Relaxed structures: Ti8C5

In Ti8C5, every Ti atom was replaced by Nb, Hf or Ta. Each began in the structure of Ti8C5, and the atoms and the lattice relaxed within its symmetry.

Hf8C5 (R-3m), held on the lattice of Ti8C5, relaxed in PBE (VASP):
{"group": "R-3m", "cell": {"a": 6.134, "c": 14.875}, "sites": [["C", "3a", 0, 0, 0], ["C", "3b", 0, 0, 0.5], ["C", "9d", 0, 0.5, 0.5], ["Hf", "6c", 0, 0, 0.2495], ["Hf", "18h", 0.0005, 0.5003, 0.7501]]}
